Relaxed structures: MgPdSb

Films of MgPdSb with (110) faces were cut to different thicknesses. Each has the bulk's composition, and bare surfaces. The in-plane lattice was held at the bulk's, and all atoms relaxed.

MgPdSb (F-43m), relaxed in r2SCAN:
{"group": "F-43m", "cell": {"a": 6.295}, "sites": [["Mg", "4a", 0, 0, 0], ["Pd", "4c", 0.25, 0.25, 0.25], ["Sb", "4b", 0, 0, 0.5]]}

The (110) surface of MgPdSb (F-43m), 6.6 Å film, relaxed in r2SCAN:
9
Lattice="6.2948 0 0 0 4.4511 0 0 0 17.4321" pbc="T T F"
Sb 6.253 2.226 6.419
Pd 4.786 0 6.618
Mg 3.183 2.226 6.625
Mg 0.006 0 8.716
Sb 3.095 0 8.716
Pd 1.502 2.226 8.716
Pd 4.786 0 10.814
Mg 3.183 2.226 10.807
Sb 6.253 2.226 11.013

The (110) surface of MgPdSb (F-43m), 6.6 Å film, relaxed in PBEsol:
9
Lattice="6.2679 0 0 0 4.4321 0 0 0 17.4321" pbc="T T F"
Sb 6.224 2.216 6.457
Pd 4.77 0 6.601
Mg 3.152 2.216 6.586
Mg 0.006 0 8.716
Sb 3.102 0 8.716
Pd 1.506 2.216 8.716
Pd 4.77 0 10.831
Mg 3.152 2.216 10.846
Sb 6.224 2.216 10.975

The (110) surface of MgPdSb (F-43m), 11.1 Å film, relaxed in r2SCAN:
15
Lattice="6.2948 0 0 0 4.4511 0 0 0 21.8641" pbc="T T F"
Sb 6.269 2.226 6.414
Pd 4.827 0 6.632
Mg 3.242 2.226 6.662
Sb 3.116 0 8.705
Pd 1.514 2.226 8.683
Mg 6.29 0 8.76
Pd 4.658 0 10.932
Mg 3.096 2.226 10.932
Sb 6.253 2.226 10.932
Mg 6.29 0 13.104
Sb 3.116 0 13.159
Pd 1.514 2.226 13.181
Pd 4.827 0 15.233
Mg 3.242 2.226 15.202
Sb 6.269 2.226 15.451

The (110) surface of MgPdSb (F-43m), 11.1 Å film, relaxed in PBEsol:
15
Lattice="6.2679 0 0 0 4.4321 0 0 0 21.8641" pbc="T T F"
Sb 6.243 2.216 6.451
Pd 4.798 0 6.635
Mg 3.198 2.216 6.624
Sb 3.113 0 8.709
Pd 1.518 2.216 8.698
Mg 0 0 8.761
Pd 4.649 0 10.932
Mg 3.089 2.216 10.932
Sb 6.231 2.216 10.932
Mg 0 0 13.103
Sb 3.113 0 13.155
Pd 1.518 2.216 13.166
Pd 4.798 0 15.23
Mg 3.198 2.216 15.24
Sb 6.243 2.216 15.413

The (110) surface of MgPdSb (F-43m), 15.5 Å film, relaxed in r2SCAN:
21
Lattice="6.2948 0 0 0 4.4511 0 0 0 26.2962" pbc="T T F"
Sb 0.003 2.226 6.399
Pd 4.829 0 6.628
Mg 3.23 2.226 6.629
Mg 0.012 0 8.744
Sb 3.129 0 8.686
Pd 1.534 2.226 8.688
Pd 4.686 0 10.927
Mg 3.119 2.226 10.924
Sb 6.261 2.226 10.937
Sb 3.117 0 13.148
Mg 6.261 0 13.148
Pd 1.538 2.226 13.148
Pd 4.686 0 15.369
Mg 3.119 2.226 15.372
Sb 6.261 2.226 15.359
Mg 0.012 0 17.553
Sb 3.129 0 17.61
Pd 1.534 2.226 17.608
Pd 4.829 0 19.669
Mg 3.23 2.226 19.667
Sb 0.003 2.226 19.897

The (110) surface of MgPdSb (F-43m), 15.5 Å film, relaxed in PBEsol:
21
Lattice="6.2679 0 0 0 4.4321 0 0 0 26.2962" pbc="T T F"
Sb 6.265 2.216 6.44
Pd 4.805 0 6.639
Mg 3.196 2.216 6.604
Sb 3.122 0 8.699
Pd 1.537 2.216 8.705
Mg 0.013 0 8.759
Pd 4.668 0 10.937
Mg 3.107 2.216 10.932
Sb 6.239 2.216 10.942
Sb 3.107 0 13.148
Mg 6.236 0 13.148
Pd 1.533 2.216 13.148
Pd 4.668 0 15.359
Mg 3.107 2.216 15.364
Sb 6.239 2.216 15.354
Mg 0.013 0 17.537
Sb 3.122 0 17.597
Pd 1.537 2.216 17.591
Pd 4.805 0 19.658
Mg 3.196 2.216 19.692
Sb 6.265 2.216 19.856

The (110) surface of MgPdSb (F-43m), 19.9 Å film, relaxed in r2SCAN:
27
Lattice="6.2948 0 0 0 4.4511 0 0 0 30.7282" pbc="T T F"
Sb 0.001 2.226 6.37
Pd 4.842 0 6.619
Mg 3.252 2.226 6.633
Mg 0.015 0 8.742
Sb 3.137 0 8.681
Pd 1.532 2.226 8.657
Pd 4.682 0 10.921
Mg 3.115 2.226 10.913
Sb 6.276 2.226 10.924
Sb 3.125 0 13.138
Mg 6.269 0 13.135
Pd 1.546 2.226 13.144
Pd 4.713 0 15.364
Mg 3.133 2.226 15.364
Sb 6.269 2.226 15.364
Sb 3.125 0 17.59
Mg 6.269 0 17.593
Pd 1.546 2.226 17.585
Pd 4.682 0 19.807
Mg 3.115 2.226 19.815
Sb 6.276 2.226 19.804
Mg 0.015 0 21.986
Sb 3.137 0 22.047
Pd 1.532 2.226 22.071
Pd 4.842 0 24.109
Mg 3.252 2.226 24.096
Sb 0.001 2.226 24.358

The (110) surface of MgPdSb (F-43m), 19.9 Å film, relaxed in PBEsol:
27
Lattice="6.2679 0 0 0 4.4321 0 0 0 30.7282" pbc="T T F"
Sb 6.265 2.216 6.433
Pd 4.812 0 6.646
Mg 3.213 2.216 6.623
Sb 3.126 0 8.709
Pd 1.535 2.216 8.692
Mg 0.017 0 8.768
Pd 4.668 0 10.94
Mg 3.106 2.216 10.933
Sb 6.25 2.216 10.942
Sb 3.115 0 13.148
Mg 6.245 0 13.147
Pd 1.543 2.216 13.153
Pd 4.692 0 15.364
Mg 3.121 2.216 15.364
Sb 6.245 2.216 15.364
Sb 3.115 0 17.581
Mg 6.245 0 17.582
Pd 1.543 2.216 17.575
Pd 4.668 0 19.789
Mg 3.106 2.216 19.796
Sb 6.25 2.216 19.786
Mg 0.017 0 21.96
Sb 3.126 0 22.02
Pd 1.535 2.216 22.036
Pd 4.812 0 24.082
Mg 3.213 2.216 24.105
Sb 6.265 2.216 24.296
